Relaxed structures: CrTe

The amount of I in CrTe was varied, by putting it in place of one Te atom in cells of 36, 24 and 12 atoms. In each cell the atoms and the lattice relaxed.

CrTe (P63/mmc), spin-polarized, relaxed in PBEsol (VASP):
{"group": "P6_3/mmc", "cell": {"a": 4.042, "c": 5.949}, "sites": [["Cr", "2a", 0, 0, 0], ["Te", "2d", "1/3", "2/3", 0.75]]}

I substituting for Te in CrTe (P63/mmc), 5.56% I, spin-polarized, relaxed in PBEsol (VASP):
{"group": "R3m", "cell": {"a": 12.161, "c": 17.959}, "sites": [["Cr", "9b", 0.2179, 0.4358, 0.9466], ["Cr", "9b", 0.218, 0.4361, 0.7767], ["Cr", "9b", 0.221, 0.1105, 0.9444], ["Cr", "9b", 0.2216, 0.1108, 0.777], ["Cr", "9b", 0.222, 0.111, 0.6102], ["Cr", "9b", 0.222, 0.444, 0.1115], ["I", "3a", 0, 0, 0.1961], ["Te", "3a", 0, 0, 0.5272], ["Te", "3a", 0, 0, 0.8602], ["Te", "9b", 0.1098, 0.2196, 0.0296], ["Te", "9b", 0.1102, 0.2204, 0.6928], ["Te", "9b", 0.1105, 0.5553, 0.0277], ["Te", "18c", 0.0014, 0.3343, 0.5278]]}

I substituting for Te in CrTe (P63/mmc), 8.33% I, spin-polarized, relaxed in PBEsol (VASP):
{"group": "P-62m", "cell": {"a": 7.029, "c": 12.0}, "sites": [["Cr", "6i", 0, 0.3356, 0.3765], ["Cr", "6i", 0, 0.3434, 0.1284], ["I", "1a", 0, 0, 0], ["Te", "1b", 0, 0, 0.5], ["Te", "2c", "1/3", "2/3", 0], ["Te", "2d", "1/3", "2/3", 0.5], ["Te", "6i", 0, 0.6697, 0.2524]]}

I substituting for Te in CrTe (P63/mmc), 16.7% I, spin-polarized, relaxed in PBEsol (VASP):
{"group": "R32", "cell": {"a": 7.065, "c": 18.124}, "sites": [["Cr", "18f", 0.0041, 0.3444, 0.5847], ["I", "3b", 0, 0, 0.5], ["Te", "6c", 0, 0, 0.1678], ["Te", "9d", 0, 0.6634, 0]]}
